Monoclinic SrFeCu9P4 from first principles

The starting structure is that of BaCu10P4 (C2/m), with the Cu on one of its sites replaced by Fe, and Ba replaced by Sr.

VASP relaxed the atoms and the lattice in PBE, with PBE PAW potentials (P, Fe_pv, Cu, Sr_sv), a 520 eV cutoff, Gaussian smearing of 0.1 eV and 7×3×7 k-points along the computed cell's own vectors. The spins are collinear and spin–orbit coupling is left out, so no moment has an orbital part. An atom's moment is the part within a sphere round it, so the atoms' moments needn't add up to the cell's. In a test, such moments on V to Ni lay typically 0.2 to 0.4 μB from measured ordered moments. In a test, a search of spin orders like the one below ended with antiparallel spins for three in four known antiferromagnets, and with parallel ones for seven in eight ferromagnets.

Computing times, on virtual CPUs of a shared server
Method | k-points | Work | Runs | Total CPU time
PBE (VASP) | 7×3×7 | 1 cell of 30 atoms, relaxed | 4 | 23 h
A total includes any relaxation, mostly from another method's geometry, and further runs for band edges, spin states, other properties or references, whose cells and meshes can differ.

The PBE formation energy is against the pure elements, each relaxed by the same method, and has no fitted corrections. In a test on known compounds, such values lay typically 0.05 eV per atom from measured enthalpies, and over 0.18 in one case of ten. It doesn't show whether the crystal is stable against other compounds.

The crystal is monoclinic (C2/m). Its 30-atom cell in JSON:
{"lattice_angstrom": [[0.0, 3.7979, 0.0], [-0.709, 0.0, 9.5771], [11.594, -1.899, -0.3522]], "species": ["P", "P", "P", "P", "P", "P", "P", "P", "Fe", "Fe", "Cu", "Cu", "Cu", "Cu", "Cu", "Cu", "Cu", "Cu", "Cu", "Cu", "Cu", "Cu", "Cu", "Cu", "Cu", "Cu", "Cu", "Cu", "Sr", "Sr"], "fractional": [[0.3928, 0.9756, 0.7856], [0.3832, 0.4929, 0.7663], [0.2526, 0.1884, 0.5052], [0.6168, 0.5071, 0.2337], [0.6072, 0.0244, 0.2144], [0.0114, 0.7635, 0.0227], [0.7474, 0.8116, 0.4948], [0.9886, 0.2365, 0.9773], [0.477, 0.1161, 0.954], [0.523, 0.8839, 0.046], [0.8449, 0.8541, 0.6897], [0.0516, 0.0655, 0.1031], [0.7217, 0.5668, 0.4434], [0.9484, 0.9345, 0.8969], [0.717, 0.301, 0.434], [0.8362, 0.5759, 0.6724], [0.2783, 0.4332, 0.5566], [0.4077, 0.7349, 0.8154], [0.0521, 0.4429, 0.1042], [0.2873, 0.9701, 0.5747], [0.1551, 0.1459, 0.3103], [0.1638, 0.4241, 0.3276], [0.283, 0.699, 0.566], [0.5307, 0.6203, 0.0613], [0.5923, 0.2651, 0.1846], [0.4693, 0.3797, 0.9387], [0.9479, 0.5571, 0.8958], [0.7127, 0.0299, 0.4253], [0.8575, 0.2244, 0.7149], [0.1425, 0.7756, 0.2851]]}

Spin moments in μB, in the same order of atoms:
PBE: 0.01 0.00 0.00 0.00 0.01 −0.01 0.00 −0.01 1.25 1.25 0.01 0.04 0.00 0.04 0.00 0.00 0.00 0.01 0.00 0.01 0.01 0.00 0.00 0.00 0.01 0.00 0.00 0.01 0.00 0.00

Property | Method and value
Net spin moment of the 30-atom cell | PBE gives 2.70 μB
Formation energy | PBE gives −0.248 eV/atom
Volume | PBE gives 14.03 Å³ per atom

In PBE the state given has parallel spins, and no gap or one of under 0.1 eV. Its spins started with sizes of 3 μB on Fe. The crystal was first relaxed from a start with parallel spins, and one other pattern of signs was then tried at that geometry. The first state is the one given. The other had antiparallel spins that cancel, and lay 14 meV per atom of Fe above it. An order that wasn't tried may lie lower. The relaxation kept the symmetry of the atoms and their starting spins. Any distortions of under 0.02 Å were then averaged out.